YbRuIn2 (Cmcm)

YbRuIn2 was built from YbNiIn2 (Cmcm) by replacing Ni by Ru.

The geometry is from r2SCAN (our DFT code, 500 eV cutoff) under symmetry constraints. Single-point runs followed with the hybrid HSE06 (our DFT code). Values from PBEsol (our DFT code) and the machine-learned potential MACE-MPA-0 follow a separate relaxation.

Computing times, on virtual CPUs of a shared AMD EPYC server
Method | k-points | One run
r2SCAN (our DFT code) | 10×10×5 | 2.4 min on 2 CPUs
r2SCAN (VASP) | 10×10×5 | not given
PBEsol (our DFT code) | 10×10×5 | 2.3 min on 1 CPU
rMS-RPBEl (VASP) | 10×10×5 | not given
r2SCAN (our DFT code, second run) | 10×10×5 | 2.6 min on 1 CPU
HSE06 (our DFT code) | 8×8×4 | 3.5 min on 12 CPUs
HSEsol (our DFT code) | 8×8×4 | 3.5 min on 12 CPUs
MACE-MPA-0 | n/a | under 1 s on 1 CPU
One run is the wall time to compute the 8-atom cell from scratch, at fixed geometry with those k-points, plus any analysis of its bands, orbitals and charges, which differs between methods.

The cell's proportions changed by 34% as it relaxed. HSE06 tends to make a metal's bands too wide and its moments too large, so a GGA is often nearer to measurement. The density of states is a broadened average over interpolated bands, and can be 20% or more from the value at the Fermi level itself.

Property | r2SCAN | HSE06 | PBEsol | MACE-MPA-0
Formation energy (eV/atom) | −0.348 | n/a | −0.260 | −0.300
Volume per atom (Å³) | 21.43 | n/a | 20.91 | 22.30
Bulk modulus (GPa) | n/a | n/a | n/a | 53
Density of states at E_F (states/eV per atom) | 1.92 | 0.29 | 1.93 | n/a

It has no band gap in r2SCAN. It has none in HSE06 or HSEsol either. In VASP, r2SCAN gives a formation energy of −0.400 eV/atom and a density of states at E_F of 0.33 states/eV per atom.

At 0 K, MACE-MPA-0 finds no imaginary vibration in a supercell of 64 atoms.

The crystal is orthorhombic (Cmcm). Its primitive cell in JSON:
{"lattice_angstrom": [[-5.2065, 0.0, 1.8413], [5.2065, 0.0, 1.8413], [0.0, 8.9418, 0.0]], "species": ["Ru", "Ru", "In", "In", "In", "In", "Yb", "Yb"], "fractional": [[0.2213, 0.7787, 0.25], [0.7787, 0.2213, 0.75], [0.6434, 0.3566, 0.0402], [0.3566, 0.6434, 0.9598], [0.3566, 0.6434, 0.5402], [0.6434, 0.3566, 0.4598], [0.9384, 0.0616, 0.25], [0.0616, 0.9384, 0.75]]}